Relaxed structures: TaWSe4

A uniaxial stress strained a sheet of TaWSe4 in its plane, at right angles to a shortest lattice vector. Positive strain is tensile. The atoms and the rest of the lattice relaxed, so that the only stress is the imposed one.

A sheet of TaWSe4, +0.5% uniaxial strain in its plane, at right angles to a shortest lattice vector, relaxed in PBE (VASP):
6
Lattice="5.9324 0 0 0 3.4019 0 0 0 16.4141" pbc="T T F"
Se 3.948 0 6.517
Se 1.022 1.701 6.562
W 2.02 0 8.208
Ta 4.921 1.701 8.208
Se 3.948 0 9.899
Se 1.022 1.701 9.854

A sheet of TaWSe4, +1% uniaxial strain in its plane, at right angles to a shortest lattice vector, relaxed in PBE (VASP):
6
Lattice="5.9619 0 0 0 3.398 0 0 0 16.4141" pbc="T T F"
Se 3.966 0 6.521
Se 1.027 1.699 6.563
W 2.029 0 8.208
Ta 4.95 1.699 8.208
Se 3.966 0 9.895
Se 1.027 1.699 9.852

A sheet of TaWSe4, +2% uniaxial strain in its plane, at right angles to a shortest lattice vector, relaxed in PBE (VASP):
6
Lattice="6.0209 0 0 0 3.3904 0 0 0 16.4141" pbc="T T F"
Se 4.002 0 6.527
Se 1.037 1.695 6.566
W 2.048 0 8.208
Ta 5.006 1.695 8.208
Se 1.037 1.695 9.849
Se 4.002 0 9.888

A sheet of TaWSe4, +2% uniaxial strain in its plane, at right angles to a shortest lattice vector, other dimensions held, relaxed in PBE (VASP):
6
Lattice="6.0209 0 0 0 3.4053 0 0 0 16.4141" pbc="T T F"
Se 4.002 0 6.531
Se 1.038 1.703 6.569
W 2.046 0 8.208
Ta 5.005 1.703 8.208
Se 1.038 1.703 9.846
Se 4.002 0 9.885
